Orthorhombic Ca4NAsTe from first principles

The starting structure is a calculated one from the Alexandria database (agm005057933).

How was it computed?
Structure relaxed by r2SCAN in our DFT code. Also run on that structure: the hybrid HSE06 (VASP). Relaxed separately: PBEsol (our DFT code).

Computing times, on virtual CPUs of a shared AMD EPYC server
Method | k-points | One run
r2SCAN (our DFT code) | 5×5×4 | 2.2 min on 1 CPU
PBEsol (our DFT code) | 5×5×4 | 74 s on 1 CPU
r2SCAN+rVV10 (our DFT code) | 5×5×4 | 70 s on 1 CPU
DD-r2SCANH (our DFT code) | 3×3×2 | 90 s on 2 CPUs
HSE06 (VASP) | 3×3×2 | not given
One run is the wall time to compute the 14-atom cell from scratch, at fixed geometry with those k-points, plus any analysis of its bands, orbitals and charges, which differs between methods. One run of DD-r2SCANH (our DFT code) leaves out the run for its permittivity.

Spin-orbit coupling is left out of the properties listed below, though the crystal holds Te. For the thermal conductivity, force constants were fitted to randomly displaced supercells, with k-meshes of their own, for the phonons' Boltzmann equation with three-phonon, four-phonon and isotope scattering. The crystal is perfect, ordered and at its 0 K volume, and conduction and scattering by electrons are left out. With r2SCAN or PBEsol, half of about 90 measured crystals came within a fifth and nine in ten within a factor of 2, not counting the softest and most anharmonic, for which no value is given. Heat that tunnels between modes is added, by Wigner's formula. Where vibrations are sensitive to thermal motion, as here, PBEsol has typically come out a sixth too low. A random alloy can conduct several times less than an ordered one, and tens of times less if its masses differ widely.

Where are the atoms?
Orthorhombic, Cmcm (No. 63), with a = 6.662 Å, b = 15.524 Å, c = 6.669 Å
N 4c (0, 0.7494, 1/4)
Ca 4c (0, 0.0833, 3/4), 4c (0, 0.5972, 1/4), 8d (1/4, 1/4, 0)
As 4c (0, 0.1129, 1/4)
Te 4c (0, 0.3958, 1/4)

What does the calculation predict?
Property | Method and value
Band gap (eV) | r2SCAN gives 1.08, HSE06 gives 1.52, PBEsol gives 0.64
Formation energy (eV/atom) | r2SCAN gives −1.470, PBEsol gives −1.299
Volume per atom (Å³) | r2SCAN gives 24.63, PBEsol gives 23.95
Mean lattice thermal conductivity at 300 K (W/(m K)) | r2SCAN gives 1.83

In r2SCAN the gap is indirect; the valence edge is mainly N p and As p.

What is known of its stability?
At 0 K, r2SCAN finds no imaginary vibration at the zone centre.